Orthorhombic CdSnZn2Te4 from first principles

CdSnZn2Te4 was derived from CdSnZn2Te4 (I-4; itself made from CdZnTe2 by substitution) by rearranging the Zn and Cd atoms into a pattern of space group Aem2.

VASP relaxed the cell in PBEsol, with PBE PAW potentials (Zn, Cd, Sn_d, Te), a 450 eV cutoff, Gaussian smearing of 0.02 eV. That geometry also served for the hybrid HSE06 (VASP). A copy was also relaxed with the machine-learned potential SevenNet-l3i5.

Computing times, on virtual CPUs of a shared AMD EPYC server
Method | k-points | One run
PBEsol (VASP) | 4×4×3 | not given
r2SCAN (GPAW) | 4×4×3 | 19 min on 8 CPUs
HSE06 (VASP) | 2×2×2 | not given
SevenNet-l3i5 | n/a | under 1 s on 1 CPU
One run is the wall time to compute the 16-atom cell from scratch, at fixed geometry with those k-points, plus any analysis of its bands, orbitals and charges, which differs between methods.

Spin-orbit coupling is left out of the properties listed below, though the crystal holds Te.

The crystal is orthorhombic (Aem2). Its primitive cell in extended XYZ format, in Å:
16
Lattice="3.2093 -3.2093 6.2703 -3.2093 3.2093 6.2703 -6.5912 -6.5912 0" pbc="T T T"
Zn -3.252 -0.043 9.385
Zn -0.07 -0.07 0.001
Zn -3.225 -3.225 6.272
Zn -0.043 -3.252 9.385
Cd -6.548 -3.339 3.142
Cd -3.339 -6.548 3.142
Sn -0.063 -0.063 6.214
Sn -3.233 -3.233 12.484
Te -1.863 -1.863 4.486
Te -5.133 -5.133 11.051
Te -1.433 -1.433 10.756
Te -4.754 -4.754 4.78
Te -4.663 -1.781 7.942
Te 1.694 -1.842 7.942
Te -1.842 1.694 7.942
Te -1.781 -4.663 7.942

Property | Method and value
Band gap (eV) | PBEsol gives 0.24, HSE06 gives 0.83
Formation energy (eV/atom) | PBEsol gives −0.232, SevenNet-l3i5 gives −0.358
Volume per atom (Å³) | PBEsol gives 33.16, SevenNet-l3i5 gives 34.90
Bulk modulus (GPa) | SevenNet-l3i5 gives 28

At 0 K, SevenNet-l3i5 finds no imaginary vibration in a supercell of 64 atoms. In PBEsol another ordering, of space group C2, lies 3 meV/atom lower.